Crystal record: In3Sn (Cmmm)

The starting structure is that of In (I4/mmm), with 1/4 of the In replaced by Sn in one ordered arrangement.

Method
Our DFT code relaxed the cell in PBE, with our DFT code's soft PAW datasets, plane waves to 420 eV, Gaussian smearing of 0.1 eV. A copy was also relaxed with the machine-learned potential PET-OMAD-S, r2SCAN (our DFT code) and LDA (VASP).

Computing times, on virtual CPUs of a shared Intel Xeon (Granite Rapids) server
Method | k-points | One run
PBE (our DFT code) | 7×7×11 | 44 s on 1 CPU
LDA (VASP) | 7×7×11 | not given
r2SCAN (our DFT code) | 7×7×11 | 95 s on 1 CPU
PET-OMAD-S | n/a | under 1 s on 1 CPU
One run is the wall time to compute the 4-atom cell from scratch, at fixed geometry with those k-points, plus any analysis of its bands, orbitals and charges, which differs between methods.

The density of states is a broadened average over interpolated bands, and can be 20% or more from the value at the Fermi level itself. PBE: This metal's shear constants change too much with the k-mesh or smearing to give. The Fermi velocity is from interpolated bands, which at times puts it 10 to 20% too low.

Structure
The crystal is orthorhombic (Cmmm). Its primitive cell in extended XYZ format, in Å:
4
Lattice="0 -3.6066 -4.5342 0 -3.6066 4.5342 -3.3796 0 0" pbc="T T T"
In 0 0 0
In -1.69 -1.803 -2.267
In -1.69 -1.803 2.267
Sn 0 -3.607 0

Properties
Property | PBE | PET-OMAD-S | r2SCAN | LDA
Formation energy (eV/atom) | 0.009 | −0.001 | 0.052 | 0.000
Volume per atom (Å³) | 27.63 | 25.81 | 26.65 | 25.09
Bulk modulus (GPa) | 38 | n/a | n/a | n/a
Density of states at E_F (states/eV per atom) | 0.46 | n/a | 0.42 | 0.43
Highest phonon at Γ (cm⁻¹) | 106 | 113 | 109 | 118
Mean Fermi velocity (10⁵ m/s) | 9.7 | n/a | 10.7 | 10.3

It has no band gap in PBE, and the states at the Fermi level are mainly In p, Sn p and In s.

Experiment
A sample of this composition has been made, with a cell that fits I4/mmm (quoted by Zhou et al., 2023).

Stability
At 0 K, PBE finds a vibration that is very soft or unstable, though PBE in the program VASP finds no imaginary vibration at the zone centre.